Relaxed structures: LaAu4Ag2

In LaAu4Ag2, every La atom was replaced by Ca or Y. Each began in the structure of LaAu4Ag2, and the atoms and the lattice relaxed within its symmetry.

LaAu4Ag2 (I4/mmm), relaxed in LDA (VASP):
{"group": "I4/mmm", "cell": {"a": 7.074, "c": 5.307}, "sites": [["Ag", "4d", 0, 0.5, 0.25], ["Au", "8h", 0.196, 0.196, 0.5], ["La", "2a", 0, 0, 0]]}

LaAu4Ag2 (I4/mmm), relaxed in SG4 (VASP):
{"group": "I4/mmm", "cell": {"a": 7.124, "c": 5.353}, "sites": [["Ag", "4d", 0, 0.5, 0.25], ["Au", "8h", 0.1956, 0.1956, 0.5], ["La", "2a", 0, 0, 0]]}

LaAu4Ag2 (I4/mmm), relaxed in HSE12s (our DFT code):
{"group": "I4/mmm", "cell": {"a": 7.279, "c": 5.417}, "sites": [["Ag", "4d", 0, 0.5, 0.25], ["Au", "8h", 0.1947, 0.1947, 0.5], ["La", "2a", 0, 0, 0]]}

LaAu4Ag2 (I4/mmm), relaxed in WC (SIESTA):
{"group": "I4/mmm", "cell": {"a": 7.179, "c": 5.371}, "sites": [["Ag", "4d", 0, 0.5, 0.25], ["Au", "8h", 0.1956, 0.1956, 0.5], ["La", "2a", 0, 0, 0]]}

CaAu4Ag2 (I4/mmm), relaxed in SG4 (VASP):
{"group": "I4/mmm", "cell": {"a": 7.051, "c": 5.329}, "sites": [["Ag", "4d", 0, 0.5, 0.25], ["Au", "8h", 0.1969, 0.1969, 0.5], ["Ca", "2a", 0, 0, 0]]}

CaAu4Ag2 (I4/mmm), relaxed in HSE06 (our DFT code):
{"group": "I4/mmm", "cell": {"a": 7.176, "c": 5.403}, "sites": [["Ag", "4d", 0, 0.5, 0.25], ["Au", "8h", 0.1965, 0.1965, 0.5], ["Ca", "2a", 0, 0, 0]]}

CaAu4Ag2 (I4/mmm), relaxed in WC (SIESTA):
{"group": "I4/mmm", "cell": {"a": 7.103, "c": 5.358}, "sites": [["Ag", "4d", 0, 0.5, 0.25], ["Au", "8h", 0.1975, 0.1975, 0.5], ["Ca", "2a", 0, 0, 0]]}

YAu4Ag2 (I4/mmm), relaxed in SG4 (VASP):
{"group": "I4/mmm", "cell": {"a": 7.025, "c": 5.303}, "sites": [["Ag", "4d", 0, 0.5, 0.25], ["Au", "8h", 0.1972, 0.1972, 0.5], ["Y", "2a", 0, 0, 0]]}

YAu4Ag2 (I4/mmm), relaxed in r2SCAN+SOC (our DFT code):
{"group": "I4/mmm", "cell": {"a": 7.097, "c": 5.336}, "sites": [["Ag", "4d", 0, 0.5, 0.25], ["Au", "8h", 0.1971, 0.1971, 0.5], ["Y", "2a", 0, 0, 0]]}

YAu4Ag2 (I4/mmm), relaxed in HSE06 (our DFT code):
{"group": "I4/mmm", "cell": {"a": 7.143, "c": 5.363}, "sites": [["Ag", "4d", 0, 0.5, 0.25], ["Au", "8h", 0.1967, 0.1967, 0.5], ["Y", "2a", 0, 0, 0]]}

YAu4Ag2 (I4/mmm), relaxed in HSE12s (our DFT code):
{"group": "I4/mmm", "cell": {"a": 7.154, "c": 5.365}, "sites": [["Ag", "4d", 0, 0.5, 0.25], ["Au", "8h", 0.1966, 0.1966, 0.5], ["Y", "2a", 0, 0, 0]]}

YAu4Ag2 (I4/mmm), relaxed in WC (SIESTA):
{"group": "I4/mmm", "cell": {"a": 7.067, "c": 5.328}, "sites": [["Ag", "4d", 0, 0.5, 0.25], ["Au", "8h", 0.1976, 0.1976, 0.5], ["Y", "2a", 0, 0, 0]]}
